Tetragonal Zr4Ni from first principles

Zr4Ni was modelled from Zr4Mn (I4/m) by replacing Mn by Ni.

VASP relaxed the cell in r2SCAN, with PBE PAW potentials (Ni, Zr_sv), a 500 eV cutoff, Gaussian smearing of 0.1 eV. A copy was also relaxed with PBEsol (VASP) and the machine-learned potential MACE-MPA-0.

Computing times, on virtual CPUs of a shared Intel Xeon server
Method | k-points | One run
r2SCAN (VASP) | 12×12×12 | not given
r2SCAN (GPAW) | 12×12×12 | 23 min on 8 CPUs
PBEsol (VASP) | 12×12×12 | not given
MACE-MPA-0 | n/a | under 1 s on 1 CPU
One run is the wall time to compute the 5-atom cell from scratch, at fixed geometry with those k-points, plus any analysis of its bands, orbitals and charges, which differs between methods.

A machine-learned potential finds that this structure, once disturbed, distorts and gains at least 25 meV per atom. The properties listed below are for a state with no moment on Ni. The density of states is a broadened average over interpolated bands, and can be 20% or more from the value at the Fermi level itself.

Property | r2SCAN | PBEsol | MACE-MPA-0
Formation energy (eV/atom) | −0.101 | −0.132 | −0.137
Volume per atom (Å³) | 20.34 | 19.59 | 20.52
Bulk modulus (GPa) | n/a | n/a | 105
Density of states within 0.4 eV of E_F (states/eV per atom) | 1.23 | 1.25 | n/a

It has no band gap in r2SCAN, and the states at the Fermi level are mainly Zr d and Ni d.

At 0 K, MACE-MPA-0 finds it unstable, with imaginary vibration in a supercell of 40 atoms (down to 38i cm⁻¹).

The crystal is tetragonal (I4/m). Its primitive cell in extended XYZ format, in Å:
5
Lattice="-3.9428 3.9428 1.6354 3.9428 -3.9428 1.6354 3.9428 3.9428 -1.6354" pbc="T T T"
Ni 0 0 0
Zr 3.302 1.774 0
Zr 0.641 2.168 1.635
Zr 1.774 4.584 0
Zr 2.168 -0.641 1.635